Relaxed structures: Na2SnGeBr6

In Na2SnGeBr6, every Br atom was replaced by Cl or I. Each began in the structure of Na2SnGeBr6, and the atoms and the lattice relaxed within its symmetry.

Na2SnGeBr6 (R3), relaxed in LDA (GPAW):
{"group": "R3", "cell": {"a": 7.177, "c": 19.389}, "sites": [["Br", "9b", 0.0023, 0.7023, 0.4019], ["Br", "9b", 0.0084, 0.3619, 0.572], ["Ge", "3a", 0, 0, 0.3141], ["Na", "3a", 0, 0, 0.0027], ["Na", "3a", 0, 0, 0.5073], ["Sn", "3a", 0, 0, 0.8109]]}

Na2SnGeBr6 (R3), relaxed in r2SCAN (our DFT code) (doubtful: this method may have relaxed the cell to another structure than the given one):
{"group": "R3", "cell": {"a": 7.546, "c": 20.853}, "sites": [["Br", "9b", 0.0459, 0.3684, 0.566], ["Br", "9b", 0.0722, 0.7042, 0.0672], ["Ge", "3a", 0, 0, 0.3323], ["Na", "3a", 0, 0, 0.5067], ["Na", "3a", 0, 0, 0.9971], ["Sn", "3a", 0, 0, 0.8213]]}

Na2SnGeBr6 (R3), relaxed in HSE06 (our DFT code) (doubtful: the cell's symmetry or starting geometry may have kept it from a lower structure):
{"group": "R3", "cell": {"a": 7.351, "c": 20.261}, "sites": [["Br", "9b", 0.0016, 0.3637, 0.4264], ["Br", "9b", 0.0373, 0.6828, 0.2641], ["Ge", "3a", 0, 0, 0.6903], ["Na", "3a", 0, 0, 0.4941], ["Na", "3a", 0, 0, 0.9959], ["Sn", "3a", 0, 0, 0.1915]]}

Na2SnGeBr6 (R3), relaxed in HISS (our DFT code) (doubtful: the cell's symmetry or starting geometry may have kept it from a lower structure):
{"group": "R3", "cell": {"a": 7.342, "c": 20.051}, "sites": [["Br", "9b", 0.0024, 0.3645, 0.5727], ["Br", "9b", 0.0148, 0.7063, 0.4018], ["Ge", "3a", 0, 0, 0.3115], ["Na", "3a", 0, 0, 0.0048], ["Na", "3a", 0, 0, 0.5073], ["Sn", "3a", 0, 0, 0.8098]]}

Na2SnGeCl6 (R3), relaxed in LDA (GPAW):
{"group": "R3", "cell": {"a": 6.952, "c": 17.896}, "sites": [["Cl", "9b", 0.0138, 0.7242, 0.5988], ["Cl", "9b", 0.0388, 0.3646, 0.7634], ["Ge", "3a", 0, 0, 0.6851], ["Na", "3a", 0, 0, 0.4867], ["Na", "3a", 0, 0, 0.9931], ["Sn", "3a", 0, 0, 0.1917]]}

Na2SnGeCl6 (R3), relaxed in HSE06 (our DFT code):
{"group": "R3", "cell": {"a": 7.379, "c": 20.335}, "sites": [["Cl", "9b", 0.0377, 0.4178, 0.7681], ["Cl", "9b", 0.0413, 0.6011, 0.2672], ["Ge", "3a", 0, 0, 0.6663], ["Na", "3a", 0, 0, 0.0008], ["Na", "3a", 0, 0, 0.4928], ["Sn", "3a", 0, 0, 0.1774]]}

Na2SnGeCl6 (R3), relaxed in HISS (our DFT code):
{"group": "R3", "cell": {"a": 7.348, "c": 19.984}, "sites": [["Cl", "9b", 0.0829, 0.3737, 0.5651], ["Cl", "9b", 0.1061, 0.7293, 0.0662], ["Ge", "3a", 0, 0, 0.3325], ["Na", "3a", 0, 0, 0.0005], ["Na", "3a", 0, 0, 0.5086], ["Sn", "3a", 0, 0, 0.8212]]}

Na2SnGeI6 (R3), relaxed in LDA (GPAW):
{"group": "R3", "cell": {"a": 7.649, "c": 20.881}, "sites": [["Ge", "3a", 0, 0, 0.6842], ["I", "9b", 0.0014, 0.3574, 0.4275], ["I", "9b", 0.0309, 0.676, 0.2646], ["Na", "3a", 0, 0, 0.0003], ["Na", "3a", 0, 0, 0.4963], ["Sn", "3a", 0, 0, 0.1861]]}

Na2SnGeI6 (R3), relaxed in r2SCAN (our DFT code) (doubtful: this method may have relaxed the cell to another structure than the given one):
{"group": "R3", "cell": {"a": 7.925, "c": 22.457}, "sites": [["Ge", "3a", 0, 0, 0.3319], ["I", "9b", 0.0103, 0.3163, 0.9011], ["I", "9b", 0.0377, 0.6714, 0.0657], ["Na", "3a", 0, 0, 0.5025], ["Na", "3a", 0, 0, 0.996], ["Sn", "3a", 0, 0, 0.8259]]}

Na2SnGeI6 (R3), relaxed in HSE06 (our DFT code) (doubtful: this method may have relaxed the cell to another structure than the given one):
{"group": "R3", "cell": {"a": 8.009, "c": 22.567}, "sites": [["Ge", "3a", 0, 0, 0.3318], ["I", "9b", 0.0075, 0.3093, 0.9008], ["I", "9b", 0.0431, 0.6716, 0.0652], ["Na", "3a", 0, 0, 0.5038], ["Na", "3a", 0, 0, 0.9974], ["Sn", "3a", 0, 0, 0.8259]]}

Na2SnGeI6 (R3), relaxed in HISS (our DFT code) (doubtful: this method may have relaxed the cell to another structure than the given one):
{"group": "R3", "cell": {"a": 7.989, "c": 22.335}, "sites": [["Ge", "3a", 0, 0, 0.6689], ["I", "9b", 0.0039, 0.7101, 0.6015], ["I", "9b", 0.0337, 0.3568, 0.7661], ["Na", "3a", 0, 0, 0.0014], ["Na", "3a", 0, 0, 0.4951], ["Sn", "3a", 0, 0, 0.1748]]}

Na2SnGeCl6 (R3), held on the lattice of Na2SnGeBr6, relaxed in PBEsol (our DFT code) (doubtful):
{"group": "R3", "cell": {"a": 7.359, "c": 19.647}, "sites": [["Cl", "9b", 0.0682, 0.3768, 0.5659], ["Cl", "9b", 0.0875, 0.7055, 0.0657], ["Ge", "3a", 0, 0, 0.3299], ["Na", "3a", 0, 0, 0.0021], ["Na", "3a", 0, 0, 0.5102], ["Sn", "3a", 0, 0, 0.8198]]}

Na2SnGeCl6 (R3), held on the lattice of Na2SnGeBr6, relaxed in LDA (GPAW):
{"group": "R3", "cell": {"a": 7.175, "c": 19.387}, "sites": [["Cl", "9b", 0.0587, 0.3749, 0.567], ["Cl", "9b", 0.0795, 0.6999, 0.0659], ["Ge", "3a", 0, 0, 0.3274], ["Na", "3a", 0, 0, 0.0023], ["Na", "3a", 0, 0, 0.5095], ["Sn", "3a", 0, 0, 0.819]]}

Na2SnGeCl6 (R3), held on the lattice of Na2SnGeBr6, relaxed in r2SCAN (our DFT code):
{"group": "R3", "cell": {"a": 7.545, "c": 20.852}, "sites": [["Cl", "9b", 0.0333, 0.4479, 0.768], ["Cl", "9b", 0.0389, 0.5694, 0.2672], ["Ge", "3a", 0, 0, 0.6639], ["Na", "3a", 0, 0, 0.0025], ["Na", "3a", 0, 0, 0.4963], ["Sn", "3a", 0, 0, 0.1748]]}

Na2SnGeCl6 (R3), held on the lattice of Na2SnGeBr6, relaxed in HSE06 (our DFT code) (doubtful: a control may not isolate what it is meant to, or may not be quite as described):
{"group": "R3", "cell": {"a": 7.64, "c": 21.31}, "sites": [["Cl", "9b", 0.1293, 0.3667, 0.5651], ["Cl", "9b", 0.1458, 0.7713, 0.0654], ["Ge", "3a", 0, 0, 0.3372], ["Na", "3a", 0, 0, 0.5034], ["Na", "3a", 0, 0, 0.9975], ["Sn", "3a", 0, 0, 0.8273]]}

Na2SnGeCl6 (R3), held on the lattice of Na2SnGeBr6, relaxed in HISS (our DFT code) (doubtful: a control may not isolate what it is meant to, or may not be quite as described):
{"group": "R3", "cell": {"a": 7.615, "c": 20.944}, "sites": [["Cl", "9b", 0.1259, 0.3695, 0.5649], ["Cl", "9b", 0.1422, 0.7651, 0.0654], ["Ge", "3a", 0, 0, 0.3363], ["Na", "3a", 0, 0, 0.5046], ["Na", "3a", 0, 0, 0.9988], ["Sn", "3a", 0, 0, 0.8261]]}
